Crystal record: W2Mo2STe7 (Cm)

The starting structure is that of MoTe2 (P6_3/mmc), with 1/8 of the Te replaced by S and 1/2 of the Mo replaced by W in one ordered arrangement.

Structure relaxed by rev-vdW-DF2 in the program VASP. Also run on that structure: r2SCAN (VASP).

Computing times, on virtual CPUs of a shared server
Method | k-points | One run
rev-vdW-DF2 (VASP) | 9×5×9 | 3.6 min on 16 CPUs
r2SCAN (VASP) | 9×5×9 | 6.2 min on 12 CPUs
One run is the wall time to compute the 12-atom cell from scratch, at fixed geometry with those k-points, plus any analysis of its bands, orbitals and charges, which differs between methods.

Spin-orbit coupling is left out of the properties listed below, though the crystal holds Te and W. The formation energy's elemental references include the S8 molecule.

The crystal is monoclinic (Cm). Its primitive cell in extended XYZ format, in Å:
12
Lattice="0 3.4859 0 -1.2496 0 5.9025 14.3369 -1.7429 -0.0722" pbc="T T T"
S 1.507 0 2.352
Mo 9.886 0 4.143
Mo 2.526 0 4.565
Te 8.298 1.743 2.78
Te 4.79 0 3.049
Te 11.885 1.743 3.53
Te 7.664 0 5.719
Te 0.523 1.743 5.239
Te 5.306 1.743 0.092
Te 12.521 0 0.591
W 3.114 1.743 1.742
W 10.504 1.743 1.182

Property | rev-vdW-DF2 | r2SCAN
Band gap (eV) | 0.58 | 0.68
Formation energy (eV/atom) | −0.243 | n/a
Volume per atom (Å³) | 24.56 | n/a
Harmonic-mean electron mass (m_e) | 0.581 | n/a
Harmonic-mean hole mass (m_e) | 3.21 | n/a

In rev-vdW-DF2 the gap is indirect; the valence edge is mainly Mo d and W d; the conduction edge is mainly Mo d and W d.